Relaxed structures: GeSiN2O

Biaxial strain was applied to GeSiN2O in the (001) plane. Positive strain is tensile. Indices refer to the conventional cell of the ordered crystal (Cm). The atoms and the rest of the lattice relaxed, so that the only stress is the imposed one.

GeSiN2O (Cm), -0.5% biaxial strain in the (001) plane, relaxed in PBE:
{"group": "Cm", "cell": {"a": 10.221, "b": 2.991, "c": 4.83, "beta": 117.28}, "sites": [["Ge", "2a", 0.1781, 0.5, 0.9277], ["N", "2a", 0.2121, 0, 0.1669], ["N", "2a", 0.2906, 0.5, 0.7155], ["O", "2a", 0.4943, 0, 0.6208], ["Si", "2a", 0.3248, 0, 0.5697]]}

GeSiN2O (Cm), -1% biaxial strain in the (001) plane, relaxed in PBE:
{"group": "Cm", "cell": {"a": 10.169, "b": 2.976, "c": 4.838, "beta": 117.15}, "sites": [["Ge", "2a", 0.178, 0.5, 0.9282], ["N", "2a", 0.2114, 0, 0.1677], ["N", "2a", 0.2913, 0.5, 0.717], ["O", "2a", 0.4947, 0, 0.6184], ["Si", "2a", 0.3247, 0, 0.5692]]}

GeSiN2O (Cm), -1.5% biaxial strain in the (001) plane, relaxed in PBE:
{"group": "Cm", "cell": {"a": 10.118, "b": 2.961, "c": 4.846, "beta": 117.03}, "sites": [["Ge", "2a", 0.1778, 0.5, 0.9286], ["N", "2a", 0.2106, 0, 0.1686], ["N", "2a", 0.2919, 0.5, 0.7184], ["O", "2a", 0.4951, 0, 0.6162], ["Si", "2a", 0.3246, 0, 0.5687]]}

GeSiN2O (Cm), -1.5% biaxial strain in the (001) plane, other dimensions held, relaxed in PBE:
{"group": "Cm", "cell": {"a": 10.118, "b": 2.961, "c": 4.806, "beta": 117.06}, "sites": [["Ge", "2a", 0.1771, 0.5, 0.9278], ["N", "2a", 0.2086, 0, 0.1687], ["N", "2a", 0.2941, 0.5, 0.7228], ["O", "2a", 0.4948, 0, 0.6112], ["Si", "2a", 0.3254, 0, 0.5701]]}
